Co2Ni3Al5 (Cmmm)

The starting structure is that of NiAl (Pm-3m), with 2/5 of the Ni replaced by Co in one ordered arrangement.

How was it computed?
The DFT code relaxed the cell in PBEsol, with the DFT code's soft PAW datasets, plane waves to 420 eV, Gaussian smearing of 0.1 eV. A copy was also relaxed with the machine-learned potential PET-OMat-S.

Computing times, on virtual CPUs of a shared Intel Xeon (Granite Rapids) server
Method | k-points | One run
PBEsol | 11×8×8 | 92 s on 2 CPUs
r2SCAN | 11×8×8 | 4.1 min on 1 CPU
PET-OMat-S | n/a | under 1 s on 1 CPU
One run is the wall time to compute the 10-atom cell from scratch, at fixed geometry with those k-points, plus any analysis of its bands, orbitals and charges, which differs between methods.

The density of states is a broadened average over interpolated bands, and can be 20% or more from the value at the Fermi level itself. The properties listed below are for a state with no moment on Co or Ni.

Where are the atoms?
The crystal is orthorhombic (Cmmm). Its primitive cell in fractional coordinates:
a, b, c = 2.823, 4.041, 10.317 Å; α, β, γ = 78.71°, 90°, 90°
Al 0.5 0.5 0
Al 0.5 0.8993 0.2015
Al 0.5 0.2986 0.4028
Al 0.5 0.7014 0.5972
Al 0.5 0.1007 0.7985
Co 0 0.8001 0.3999
Co 0 0.1999 0.6001
Ni 0 0.6018 0.7963
Ni 0 0 0
Ni 0 0.3982 0.2037

What does the calculation predict?
Property | PBEsol | PET-OMat-S
Formation energy (eV/atom) | −0.644 | −0.628
Volume per atom (Å³) | 11.54 | 11.87
Bulk modulus (GPa) | n/a | 163
Density of states at E_F (states/eV per atom) | 0.47 | n/a

It has no band gap in PBEsol, and the states at the Fermi level are mainly Co d and Ni d. The force field EAM disagrees on the volume per atom, giving 13.22 Å³.

What is known of its stability?
At 0 K, PET-OMat-S finds no imaginary vibration in a supercell of 80 atoms.